Orthorhombic TiPb2O6 from first principles

TiPb2O6 was derived from GeSi2O6 (C222; itself made from SiO2 by substitution) by replacing Ge by Ti, then replacing Si by Pb.

We optimised the atoms and lattice with plane-wave PBEsol in VASP, keeping the symmetry. We then ran the hybrid HSE06 (our DFT code) on the result. For comparison we relaxed it with the machine-learned potential SevenNet-l3i5.

Computing times, on virtual CPUs of a shared Intel Xeon (Granite Rapids) server
Method | k-points | One run
PBEsol (VASP) | 5×5×4 | not given
r2SCAN (our DFT code) | 5×5×4 | 66 s on 1 CPU
HSE06 (our DFT code) | 3×3×2 | 3.9 min on 1 CPU
SevenNet-l3i5 | n/a | under 1 s on 1 CPU
One run is the wall time to compute the 9-atom cell from scratch, at fixed geometry with those k-points, plus any analysis of its bands, orbitals and charges, which differs between methods.

A machine-learned potential finds that this structure, once disturbed, distorts and gains at least 145 meV per atom. Spin-orbit coupling is left out of the properties listed below, though the crystal holds Pb.

Property | Method and value
Band gap (eV) | PBEsol gives 1.42, HSE06 gives 2.91
Formation energy (eV/atom) | PBEsol gives −1.335, SevenNet-l3i5 gives −1.321
Volume per atom (Å³) | PBEsol gives 23.68, SevenNet-l3i5 gives 25.78
Highest TO phonon at Γ (cm⁻¹) | SevenNet-l3i5 gives 812

In PBEsol the gap is direct; the valence edge is mainly O p; the conduction edge is mainly O p and Pb s. Local-orbital optB88-vdW in the program SIESTA has no result, as it relaxes the crystal to another structure.

At 0 K, PBEsol in our DFT code finds it unstable, with imaginary vibration at the zone centre (down to 68i cm⁻¹).

{"space_group": "C222 (No. 21)", "abc_angstrom": [6.193, 10.417, 6.608], "angles": [90, 90, 90], "sites": [["O", "8l", 0.3292, 0.0984, 0.1564], ["O", "4h", 0, 0.1703, 0.5], ["Pb", "4k", 0.25, 0.25, 0.3366], ["Ti", "2b", 0, 0.5, 0]]}

Ti has 4 O at 1.80 Å; Pb has 4 O at 2.04 to 2.06 Å.